Relaxed structures: WReS4

A uniaxial stress strained a sheet of WReS4 along a shortest lattice vector. Positive strain is tensile. The atoms and the rest of the lattice relaxed, so that the only stress is the imposed one.

A sheet of WReS4, -1% uniaxial strain along a shortest lattice vector, relaxed in r2SCAN (VASP):
6
Lattice="0 -5.5329 0 3.2045 0 0 0 0 16.3131" pbc="T T F"
S 0 -3.683 6.57
S 1.602 -0.925 6.671
Re 0 -5.446 8.157
W 1.602 -2.858 8.157
S 1.602 -0.925 9.642
S 0 -3.683 9.743

A sheet of WReS4, -1% uniaxial strain along a shortest lattice vector, relaxed in PBEsol (VASP):
6
Lattice="0 -5.471 0 3.0698 0 0 0 0 16.3131" pbc="T T F"
S 0 -3.642 6.503
S 1.535 -0.926 6.646
Re 0 -5.342 8.157
W 1.535 -2.847 8.157
S 1.535 -0.926 9.667
S 0 -3.642 9.81

A sheet of WReS4, -1% uniaxial strain along a shortest lattice vector, relaxed in LDA (GPAW):
6
Lattice="0 -5.4165 0 3.0389 0 0 0 0 16.3131" pbc="T T F"
S 0 -3.609 6.508
S 1.519 -0.915 6.651
Re 0 -5.288 8.157
W 1.519 -2.818 8.157
S 1.519 -0.915 9.662
S 0 -3.609 9.805

A sheet of WReS4, +1% uniaxial strain along a shortest lattice vector, relaxed in r2SCAN (VASP):
6
Lattice="0 -5.5 0 3.2692 0 0 0 0 16.3131" pbc="T T F"
S 0 -3.663 6.596
S 1.635 -0.909 6.68
Re 0 -5.447 8.157
W 1.635 -2.826 8.157
S 1.635 -0.909 9.633
S 0 -3.663 9.717

A sheet of WReS4, +1% uniaxial strain along a shortest lattice vector, relaxed in PBEsol (VASP):
6
Lattice="0 -5.445 0 3.1318 0 0 0 0 16.3131" pbc="T T F"
S 0 -3.621 6.523
S 1.566 -0.918 6.651
Re 0 -5.334 8.157
W 1.566 -2.83 8.157
S 1.566 -0.918 9.662
S 0 -3.621 9.79

A sheet of WReS4, +1% uniaxial strain along a shortest lattice vector, relaxed in LDA (GPAW):
6
Lattice="0 -5.3902 0 3.1003 0 0 0 0 16.3131" pbc="T T F"
S 0 -3.587 6.526
S 1.55 -0.907 6.657
Re 0 -5.277 8.157
W 1.55 -2.803 8.157
S 1.55 -0.907 9.656
S 0 -3.587 9.787

A sheet of WReS4, +2% uniaxial strain along a shortest lattice vector, relaxed in r2SCAN (VASP):
6
Lattice="0 -5.4792 0 3.3016 0 0 0 0 16.3131" pbc="T T F"
S 0 -3.648 6.604
S 1.651 -0.902 6.683
Re 0 -5.439 8.157
W 1.651 -2.811 8.157
S 1.651 -0.902 9.63
S 0 -3.648 9.709

A sheet of WReS4, +2% uniaxial strain along a shortest lattice vector, relaxed in PBEsol (VASP):
6
Lattice="0 -5.4312 0 3.1628 0 0 0 0 16.3131" pbc="T T F"
S 0 -3.61 6.533
S 1.581 -0.914 6.655
Re 0 -5.33 8.157
W 1.581 -2.821 8.157
S 1.581 -0.914 9.658
S 0 -3.61 9.78

A sheet of WReS4, +2% uniaxial strain along a shortest lattice vector, relaxed in LDA (GPAW):
6
Lattice="0 -5.3782 0 3.131 0 0 0 0 16.3131" pbc="T T F"
S 0 -3.578 6.536
S 1.565 -0.903 6.661
Re 0 -5.274 8.157
W 1.565 -2.796 8.157
S 1.565 -0.903 9.652
S 0 -3.578 9.777

A sheet of WReS4, +2% uniaxial strain along a shortest lattice vector, other dimensions held, relaxed in r2SCAN (VASP):
6
Lattice="0 -5.5181 0 3.3016 0 0 0 0 16.3131" pbc="T T F"
S 0 -3.676 6.61
S 1.651 -0.908 6.688
Re 0 -5.476 8.157
W 1.651 -2.828 8.157
S 1.651 -0.908 9.625
S 0 -3.676 9.703

A sheet of WReS4, +2% uniaxial strain along a shortest lattice vector, other dimensions held, relaxed in PBEsol (VASP):
6
Lattice="0 -5.4572 0 3.1628 0 0 0 0 16.3131" pbc="T T F"
S 0 -3.628 6.537
S 1.581 -0.919 6.66
Re 0 -5.354 8.157
W 1.581 -2.835 8.157
S 1.581 -0.919 9.653
S 0 -3.628 9.776

A sheet of WReS4, +2% uniaxial strain along a shortest lattice vector, other dimensions held, relaxed in LDA (GPAW):
6
Lattice="0 -5.4025 0 3.131 0 0 0 0 16.3131" pbc="T T F"
S 0 -3.594 6.539
S 1.565 -0.907 6.666
Re 0 -5.296 8.157
W 1.565 -2.809 8.157
S 1.565 -0.907 9.648
S 0 -3.594 9.774
